Computed properties of AgBiGe2P4 (I-4)

This crystal was built from NaBiGe2P4 (I-4; itself made from MgGeP2 by substitution) by replacing Na by Ag.

Method
The geometry is from PBE (GPAW, 550 eV cutoff) under symmetry constraints. Values from the machine-learned potential PET-OMat-S follow a separate relaxation.

Computing times, on virtual CPUs of a shared server
Method | k-points | One run
PBE (GPAW) | 8×8×8 | 2.6 min on 4 CPUs
PET-OMat-S | n/a | under 1 s on 1 CPU
One run is the wall time to compute the 8-atom cell from scratch, at fixed geometry with those k-points, plus any analysis of its bands, orbitals and charges, which differs between methods.

The cell's proportions changed by 29% as it relaxed. A machine-learned potential finds that this structure, once disturbed, distorts and gains at least 8 meV per atom. The density of states is a broadened average over interpolated bands, and can be 20% or more from the value at the Fermi level itself. The formation energy's elemental references include orthorhombic P.

Structure
The crystal is tetragonal (I-4). Its primitive cell in extended XYZ format, in Å:
8
Lattice="-2.9994 2.9994 5.3626 2.9994 -2.9994 5.3626 2.9994 2.9994 -5.3626" pbc="T T T"
Ag 0 0 5.363
P 1.753 1.375 6.574
P 1.246 1.625 1.211
P 4.374 1.246 -1.211
P -1.375 1.753 4.151
Ge 0 0 0
Ge 0 2.999 2.681
Bi 2.999 0 2.681

Stability
At 0 K, PET-OMat-S finds almost no stiffness against one strain. In PBE it is unstable against its elements.

Properties
Property | PBE | PET-OMat-S
Formation energy (eV/atom) | 0.095 | 0.100
Volume per atom (Å³) | 24.12 | 23.92
Density of states at E_F (states/eV per atom) | 0.15 | n/a

It has no band gap in PBE.